Relaxed structures: BaHgO2

In BaHgO2, every Ba atom was replaced by Sr or Pb. Each began in the structure of BaHgO2, and the atoms and the lattice relaxed within its symmetry.

BaHgO2 (R-3m), relaxed in PBEsol (Quantum ESPRESSO):
{"group": "R-3m", "cell": {"a": 4.114, "c": 19.266}, "sites": [["Ba", "3b", 0, 0, 0.5], ["Hg", "3a", 0, 0, 0], ["O", "6c", 0, 0, 0.1017]]}

BaHgO2 (R-3m), relaxed in PBE (CP2K):
{"group": "R-3m", "cell": {"a": 4.235, "c": 19.646}, "sites": [["Ba", "3b", 0, 0, 0.5], ["Hg", "3a", 0, 0, 0], ["O", "6c", 0, 0, 0.1021]]}

SrHgO2 (R-3m), relaxed in PBEsol (Quantum ESPRESSO):
{"group": "R-3m", "cell": {"a": 3.817, "c": 18.912}, "sites": [["Hg", "3a", 0, 0, 0], ["O", "6c", 0, 0, 0.1036], ["Sr", "3b", 0, 0, 0.5]]}

SrHgO2 (R-3m), relaxed in PBE (CP2K):
{"group": "R-3m", "cell": {"a": 3.928, "c": 19.246}, "sites": [["Hg", "3a", 0, 0, 0], ["O", "6c", 0, 0, 0.1043], ["Sr", "3b", 0, 0, 0.5]]}

PbHgO2 (R-3m), unstable to distortion according to a learned potential, relaxed in PBEsol (Quantum ESPRESSO):
{"group": "R-3m", "cell": {"a": 3.816, "c": 19.388}, "sites": [["Hg", "3a", 0, 0, 0], ["O", "6c", 0, 0, 0.1014], ["Pb", "3b", 0, 0, 0.5]]}

PbHgO2 (R-3m), unstable to distortion according to a learned potential, relaxed in r2SCAN (VASP):
{"group": "R-3m", "cell": {"a": 3.833, "c": 19.599}, "sites": [["Hg", "3a", 0, 0, 0], ["O", "6c", 0, 0, 0.1015], ["Pb", "3b", 0, 0, 0.5]]}

PbHgO2 (R-3m), unstable to distortion according to a learned potential, relaxed in PBE (CP2K):
{"group": "R-3m", "cell": {"a": 3.955, "c": 19.594}, "sites": [["Hg", "3a", 0, 0, 0], ["O", "6c", 0, 0, 0.1027], ["Pb", "3b", 0, 0, 0.5]]}

PbHgO2 (R-3m), held on the lattice of BaHgO2, relaxed in PBEsol (Quantum ESPRESSO):
{"group": "R-3m", "cell": {"a": 4.114, "c": 19.266}, "sites": [["Hg", "3a", 0, 0, 0], ["O", "6c", 0, 0, 0.1032], ["Pb", "3b", 0, 0, 0.5]]}

PbHgO2 (R-3m), held on the lattice of BaHgO2, relaxed in r2SCAN (VASP):
{"group": "R-3m", "cell": {"a": 4.122, "c": 19.504}, "sites": [["Hg", "3a", 0, 0, 0], ["O", "6c", 0, 0, 0.1032], ["Pb", "3b", 0, 0, 0.5]]}

PbHgO2 (R-3m), held on the lattice of BaHgO2, relaxed in PBE (CP2K):
{"group": "R-3m", "cell": {"a": 4.235, "c": 19.644}, "sites": [["Hg", "3a", 0, 0, 0], ["O", "6c", 0, 0, 0.1037], ["Pb", "3b", 0, 0, 0.5]]}
